Relaxed structures: YGe3

Hydrostatic pressure was applied to YGe3. The atoms and the lattice relaxed at each pressure.

YGe3 (Cmcm), at 2 GPa, relaxed in r2SCAN:
{"group": "Cmcm", "cell": {"a": 3.981, "b": 20.91, "c": 3.878}, "sites": [["Ge", "4c", 0, 0.1922, 0.25], ["Ge", "4c", 0, 0.3098, 0.25], ["Ge", "4c", 0, 0.4621, 0.75], ["Y", "4c", 0, 0.0836, 0.75]]}

YGe3 (Cmcm), at 2 GPa, relaxed in PBEsol:
{"group": "Cmcm", "cell": {"a": 3.95, "b": 20.513, "c": 3.86}, "sites": [["Ge", "4c", 0, 0.1907, 0.25], ["Ge", "4c", 0, 0.311, 0.25], ["Ge", "4c", 0, 0.4605, 0.75], ["Y", "4c", 0, 0.0819, 0.75]]}

YGe3 (Cmcm), at 2 GPa, relaxed in r2SCAN+D3(BJ)-ATM:
{"group": "Cmcm", "cell": {"a": 3.962, "b": 20.82, "c": 3.866}, "sites": [["Ge", "4c", 0, 0.192, 0.75], ["Ge", "4c", 0, 0.3098, 0.75], ["Ge", "4c", 0, 0.462, 0.25], ["Y", "4c", 0, 0.0835, 0.25]]}

YGe3 (Cmcm), at 2 GPa, relaxed in HSE06:
{"group": "Cmcm", "cell": {"a": 3.994, "b": 20.773, "c": 3.866}, "sites": [["Ge", "4c", 0, 0.1919, 0.25], ["Ge", "4c", 0, 0.3103, 0.25], ["Ge", "4c", 0, 0.4614, 0.75], ["Y", "4c", 0, 0.0828, 0.75]]}

YGe3 (Cmcm), at 4 GPa, relaxed in r2SCAN:
{"group": "Cmcm", "cell": {"a": 3.949, "b": 20.752, "c": 3.855}, "sites": [["Ge", "4c", 0, 0.1919, 0.75], ["Ge", "4c", 0, 0.3099, 0.75], ["Ge", "4c", 0, 0.462, 0.25], ["Y", "4c", 0, 0.0833, 0.25]]}

YGe3 (Cmcm), at 4 GPa, relaxed in PBEsol:
{"group": "Cmcm", "cell": {"a": 3.921, "b": 20.358, "c": 3.838}, "sites": [["Ge", "4c", 0, 0.1904, 0.25], ["Ge", "4c", 0, 0.3111, 0.25], ["Ge", "4c", 0, 0.4603, 0.75], ["Y", "4c", 0, 0.0817, 0.75]]}

YGe3 (Cmcm), at 4 GPa, relaxed in r2SCAN+D3(BJ)-ATM:
{"group": "Cmcm", "cell": {"a": 3.932, "b": 20.668, "c": 3.844}, "sites": [["Ge", "4c", 0, 0.1918, 0.25], ["Ge", "4c", 0, 0.31, 0.25], ["Ge", "4c", 0, 0.4619, 0.75], ["Y", "4c", 0, 0.0832, 0.75]]}

YGe3 (Cmcm), at 4 GPa, relaxed in HSE06:
{"group": "Cmcm", "cell": {"a": 3.963, "b": 20.616, "c": 3.842}, "sites": [["Ge", "4c", 0, 0.1916, 0.75], ["Ge", "4c", 0, 0.3105, 0.75], ["Ge", "4c", 0, 0.4612, 0.25], ["Y", "4c", 0, 0.0826, 0.25]]}

YGe3 (Cmcm), at 6 GPa, relaxed in r2SCAN:
{"group": "Cmcm", "cell": {"a": 3.921, "b": 20.608, "c": 3.834}, "sites": [["Ge", "4c", 0, 0.1917, 0.75], ["Ge", "4c", 0, 0.3101, 0.75], ["Ge", "4c", 0, 0.4618, 0.25], ["Y", "4c", 0, 0.0831, 0.25]]}

YGe3 (Cmcm), at 6 GPa, relaxed in PBEsol:
{"group": "Cmcm", "cell": {"a": 3.895, "b": 20.216, "c": 3.817}, "sites": [["Ge", "4c", 0, 0.1902, 0.75], ["Ge", "4c", 0, 0.3113, 0.75], ["Ge", "4c", 0, 0.4601, 0.25], ["Y", "4c", 0, 0.0815, 0.25]]}

YGe3 (Cmcm), at 6 GPa, relaxed in r2SCAN+D3(BJ)-ATM:
{"group": "Cmcm", "cell": {"a": 3.904, "b": 20.528, "c": 3.823}, "sites": [["Ge", "4c", 0, 0.1915, 0.25], ["Ge", "4c", 0, 0.3101, 0.25], ["Ge", "4c", 0, 0.4617, 0.75], ["Y", "4c", 0, 0.083, 0.75]]}

YGe3 (Cmcm), at 6 GPa, relaxed in HSE06:
{"group": "Cmcm", "cell": {"a": 3.935, "b": 20.469, "c": 3.822}, "sites": [["Ge", "4c", 0, 0.1914, 0.25], ["Ge", "4c", 0, 0.3107, 0.25], ["Ge", "4c", 0, 0.461, 0.75], ["Y", "4c", 0, 0.0823, 0.75]]}

YGe3 (Cmcm), at 8 GPa, relaxed in r2SCAN:
{"group": "Cmcm", "cell": {"a": 3.895, "b": 20.474, "c": 3.815}, "sites": [["Ge", "4c", 0, 0.1915, 0.25], ["Ge", "4c", 0, 0.3102, 0.25], ["Ge", "4c", 0, 0.4616, 0.75], ["Y", "4c", 0, 0.0829, 0.75]]}

YGe3 (Cmcm), at 8 GPa, relaxed in PBEsol:
{"group": "Cmcm", "cell": {"a": 3.871, "b": 20.083, "c": 3.797}, "sites": [["Ge", "4c", 0, 0.1901, 0.25], ["Ge", "4c", 0, 0.3114, 0.25], ["Ge", "4c", 0, 0.4599, 0.75], ["Y", "4c", 0, 0.0813, 0.75]]}

YGe3 (Cmcm), at 8 GPa, relaxed in r2SCAN+D3(BJ)-ATM:
{"group": "Cmcm", "cell": {"a": 3.879, "b": 20.398, "c": 3.804}, "sites": [["Ge", "4c", 0, 0.1913, 0.75], ["Ge", "4c", 0, 0.3102, 0.75], ["Ge", "4c", 0, 0.4616, 0.25], ["Y", "4c", 0, 0.0828, 0.25]]}

YGe3 (Cmcm), at 8 GPa, relaxed in HSE06:
{"group": "Cmcm", "cell": {"a": 3.909, "b": 20.333, "c": 3.803}, "sites": [["Ge", "4c", 0, 0.1912, 0.25], ["Ge", "4c", 0, 0.3108, 0.25], ["Ge", "4c", 0, 0.4608, 0.75], ["Y", "4c", 0, 0.0821, 0.75]]}
